Relaxed structures: AgCuF4

Films of AgCuF4 with (001) faces were cut to different thicknesses. Each has the bulk's composition, and bare surfaces. Indices refer to the conventional cell of the ordered crystal (P21/c). The in-plane lattice was held at the bulk's, and all atoms relaxed.

AgCuF4 (P21/c), relaxed in PBE (GPAW):
{"group": "P2_1/c", "cell": {"a": 5.121, "b": 5.537, "c": 5.997, "beta": 96.48}, "sites": [["Ag", "2d", 0.5, 0, 0.5], ["Cu", "2a", 0, 0, 0], ["F", "4e", 0.1769, 0.2226, 0.6066], ["F", "4e", 0.2917, 0.6804, 0.6141]]}

The (001) surface of AgCuF4 (P21/c), 5.7 Å film, relaxed in PBE (GPAW):
12
Lattice="5.1222 0 0 0 5.5367 0 0 0 17.2559" pbc="T T F"
F 4.033 4.276 6.404
F 3.46 1.724 6.508
Cu 4.848 2.774 7.105
Ag 2.39 5.515 7.214
F 0.654 1.277 7.7
F 1.142 3.811 7.736
F 3.162 1.043 9.52
F 3.65 4.046 9.556
Ag 1.915 2.747 10.042
Cu 4.578 0.006 10.151
F 0.845 4.493 10.747
F 0.272 1.508 10.852

The (001) surface of AgCuF4 (P21/c), 8.6 Å film, relaxed in PBE (GPAW):
18
Lattice="5.1222 0 0 0 5.5367 0 0 0 20.1079" pbc="T T F"
F 4.065 4.389 6.327
F 3.485 1.824 6.45
Cu 4.876 2.881 7.038
Ag 2.4 0.064 7.094
F 0.705 1.369 7.553
F 1.177 3.902 7.696
F 3.164 1.01 9.388
F 3.756 4.012 9.375
Cu 4.577 0 10.054
Ag 2.016 2.768 10.054
F 0.277 1.524 10.733
F 0.868 4.527 10.72
F 2.855 1.635 12.412
F 3.327 4.168 12.554
Ag 1.633 5.473 13.014
Cu 4.279 2.656 13.07
F 0.547 3.713 13.658
F 5.09 1.148 13.781

The (001) surface of AgCuF4 (P21/c), 11.4 Å film, relaxed in PBE (GPAW):
24
Lattice="5.1222 0 0 0 5.5367 0 0 0 22.96" pbc="T T F"
F 4.093 4.384 6.278
F 3.507 1.814 6.415
Ag 2.421 0.048 7.028
Cu 4.901 2.872 6.994
F 0.744 1.356 7.475
F 1.21 3.889 7.659
F 3.182 0.906 9.346
F 3.822 3.901 9.29
Ag 2.044 2.71 9.986
Cu 4.601 5.438 10.003
F 0.326 1.444 10.588
F 0.897 4.459 10.713
F 2.863 1.691 12.247
F 3.433 4.212 12.372
Cu 4.281 2.67 12.957
Ag 1.716 5.478 12.974
F 0.577 3.674 13.614
F 5.06 1.132 13.67
F 2.55 1.121 15.301
F 3.016 4.124 15.485
Ag 1.339 2.816 15.932
Cu 3.98 0.104 15.966
F 0.253 4.583 16.545
F 4.789 1.616 16.682
